Relaxed structures: MoB2

Films of MoB2 with (11-20) faces were cut to different thicknesses. Each has the bulk's composition, and bare surfaces. The in-plane lattice was held at the bulk's, and all atoms relaxed.

The (11-20) surface of MoB2 (P6/mmm), 6.0 Å film, relaxed in r2SCAN (our DFT code):
12
Lattice="3.3244 0 0 0 5.2252 0 0 0 17.5259" pbc="T T F"
B 1.662 0.84 6.445
B 1.662 4.385 6.445
Mo 0 2.613 6.686
Mo 0 0 8.034
B 1.662 1.722 7.983
B 1.662 3.503 7.983
B 1.662 0.89 9.542
Mo 0 2.613 9.492
B 1.662 4.335 9.542
Mo 0 0 10.839
B 1.662 1.772 11.08
B 1.662 3.453 11.08

The (11-20) surface of MoB2 (P6/mmm), 6.0 Å film, relaxed in PBEsol (Quantum ESPRESSO):
12
Lattice="3.2778 0 0 0 5.2255 0 0 0 17.5259" pbc="T T F"
B 1.639 0.844 6.447
B 1.639 4.381 6.447
Mo 0 2.613 6.686
Mo 0 0 8.029
B 1.639 1.724 7.986
B 1.639 3.502 7.986
B 1.639 0.889 9.54
Mo 0 2.613 9.496
B 1.639 4.337 9.54
Mo 0 0 10.84
B 1.639 1.768 11.079
B 1.639 3.457 11.079

The (11-20) surface of MoB2 (P6/mmm), 7.5 Å film, relaxed in r2SCAN (our DFT code):
15
Lattice="3.3244 0 0 0 5.2252 0 0 0 19.0345" pbc="T T F"
B 1.662 0.841 6.44
B 1.662 4.384 6.44
Mo 0 2.613 6.656
Mo 0 0 8.032
B 1.662 1.728 7.977
B 1.662 3.497 7.977
B 1.662 0.879 9.517
Mo 0 2.613 9.517
B 1.662 4.346 9.517
Mo 0 0 11.002
B 1.662 1.728 11.057
B 1.662 3.497 11.057
Mo 0 2.613 12.378
B 1.662 0.841 12.595
B 1.662 4.384 12.595

The (11-20) surface of MoB2 (P6/mmm), 7.5 Å film, relaxed in PBEsol (Quantum ESPRESSO):
15
Lattice="3.2778 0 0 0 5.2255 0 0 0 19.0345" pbc="T T F"
B 1.639 0.846 6.444
B 1.639 4.379 6.444
Mo 0 2.613 6.658
Mo 0 0 8.021
B 1.639 1.729 7.982
B 1.639 3.496 7.982
B 1.639 0.877 9.517
Mo 0 2.613 9.517
B 1.639 4.349 9.517
Mo 0 0 11.013
B 1.639 1.729 11.053
B 1.639 3.496 11.053
Mo 0 2.613 12.376
B 1.639 0.846 12.59
B 1.639 4.379 12.59

The (11-20) surface of MoB2 (P6/mmm), 9.1 Å film, relaxed in r2SCAN (our DFT code):
18
Lattice="3.3244 0 0 0 5.2252 0 0 0 20.5431" pbc="T T F"
B 1.662 0.845 6.427
B 1.662 4.381 6.427
Mo 0 2.613 6.663
Mo 0 0 7.991
B 1.662 1.732 7.973
B 1.662 3.494 7.973
B 1.662 0.869 9.51
Mo 0 2.613 9.517
B 1.662 4.356 9.51
Mo 0 0 11.026
B 1.662 1.743 11.034
B 1.662 3.482 11.034
B 1.662 0.881 12.57
Mo 0 2.613 12.552
B 1.662 4.344 12.57
Mo 0 0 13.88
B 1.662 1.768 14.116
B 1.662 3.457 14.116

The (11-20) surface of MoB2 (P6/mmm), 9.1 Å film, relaxed in PBEsol (Quantum ESPRESSO):
18
Lattice="3.2778 0 0 0 5.2255 0 0 0 20.5431" pbc="T T F"
B 1.639 0.849 6.431
B 1.639 4.377 6.431
Mo 0 2.613 6.666
Mo 0 0 7.989
B 1.639 1.73 7.977
B 1.639 3.495 7.977
B 1.639 0.868 9.512
Mo 0 2.613 9.511
B 1.639 4.357 9.512
Mo 0 0 11.032
B 1.639 1.745 11.031
B 1.639 3.481 11.031
B 1.639 0.882 12.566
Mo 0 2.613 12.554
B 1.639 4.343 12.566
Mo 0 0 13.877
B 1.639 1.764 14.112
B 1.639 3.462 14.112

The (11-20) surface of MoB2 (P6/mmm), 10.6 Å film, relaxed in r2SCAN (our DFT code):
21
Lattice="3.3244 0 0 0 5.2252 0 0 0 22.0517" pbc="T T F"
B 1.662 0.842 6.432
B 1.662 4.383 6.432
Mo 0 2.613 6.676
Mo 0 0 8.038
B 1.662 1.727 7.972
B 1.662 3.498 7.972
B 1.662 0.875 9.511
Mo 0 2.613 9.467
B 1.662 4.35 9.511
Mo 0 0 11.026
B 1.662 1.752 11.026
B 1.662 3.474 11.026
B 1.662 0.875 12.541
B 1.662 4.35 12.541
Mo 0 2.613 12.585
Mo 0 0 14.014
B 1.662 1.727 14.08
B 1.662 3.498 14.08
Mo 0 2.613 15.376
B 1.662 0.842 15.62
B 1.662 4.383 15.62

The (11-20) surface of MoB2 (P6/mmm), 10.6 Å film, relaxed in PBEsol (Quantum ESPRESSO):
21
Lattice="3.2778 0 0 0 5.2255 0 0 0 22.0517" pbc="T T F"
B 1.639 0.846 6.434
B 1.639 4.38 6.434
Mo 0 2.613 6.674
Mo 0 0 8.032
B 1.639 1.727 7.975
B 1.639 3.499 7.975
B 1.639 0.874 9.512
Mo 0 2.613 9.472
B 1.639 4.352 9.512
Mo 0 0 11.026
B 1.639 1.75 11.026
B 1.639 3.475 11.026
B 1.639 0.874 12.54
B 1.639 4.352 12.54
Mo 0 2.613 12.579
Mo 0 0 14.02
B 1.639 1.727 14.077
B 1.639 3.499 14.077
Mo 0 2.613 15.377
B 1.639 0.846 15.618
B 1.639 4.38 15.618
